Relaxed structures: Ga2OSTe

In Ga2OSTe, one Te atom in 6 (site 2 of 2) was replaced by As or I. All runs used one cell of 30 atoms, in which the atoms and the lattice relaxed.

Ga2OSTe (Imm2), relaxed in PBEsol (VASP):
{"group": "Imm2", "cell": {"a": 6.735, "b": 6.959, "c": 9.236}, "sites": [["Ga", "4c", 0.2091, 0, 0.1569], ["Ga", "4d", 0, 0.2737, 0.9265], ["O", "4d", 0, 0.1864, 0.1195], ["S", "4c", 0.2463, 0, 0.4041], ["Te", "2a", 0, 0, 0.7412], ["Te", "2b", 0, 0.5, 0.478]]}

As substituting for Te (site 2 of 2) in Ga2OSTe (Imm2), 1 in 6, spin-polarized, relaxed in PBEsol (VASP):
{"group": "Imm2", "cell": {"a": 6.919, "b": 20.167, "c": 9.212}, "sites": [["As", "2a", 0, 0, 0.7486], ["Ga", "4c", 0.2353, 0.5, 0.4231], ["Ga", "4d", 0, 0.0689, 0.1604], ["Ga", "4d", 0, 0.264, 0.1564], ["Ga", "4d", 0, 0.4037, 0.1559], ["Ga", "8e", 0.2265, 0.1663, 0.4254], ["O", "4c", 0.1886, 0, 0.1218], ["O", "8e", 0.1874, 0.3334, 0.1189], ["S", "4d", 0, 0.0814, 0.4086], ["S", "4d", 0, 0.2513, 0.4031], ["S", "4d", 0, 0.4163, 0.4021], ["Te", "2b", 0, 0.5, 0.9746], ["Te", "4d", 0, 0.1654, 0.9796], ["Te", "4d", 0, 0.3335, 0.7386]]}

I substituting for Te (site 2 of 2) in Ga2OSTe (Imm2), 1 in 6, relaxed in PBEsol (VASP):
{"group": "Imm2", "cell": {"a": 6.997, "b": 20.322, "c": 9.318}, "sites": [["Ga", "4c", 0.2141, 0.5, 0.5625], ["Ga", "4d", 0, 0.0701, 0.8389], ["Ga", "4d", 0, 0.2648, 0.8428], ["Ga", "4d", 0, 0.4031, 0.8503], ["Ga", "8e", 0.2264, 0.1675, 0.5747], ["I", "2a", 0, 0, 0.2576], ["O", "4c", 0.1848, 0, 0.8774], ["O", "8e", 0.186, 0.3335, 0.8831], ["S", "4d", 0, 0.0834, 0.594], ["S", "4d", 0, 0.2515, 0.5982], ["S", "4d", 0, 0.4136, 0.603], ["Te", "2b", 0, 0.5, 0.027], ["Te", "4d", 0, 0.167, 0.0166], ["Te", "4d", 0, 0.3348, 0.2588]]}
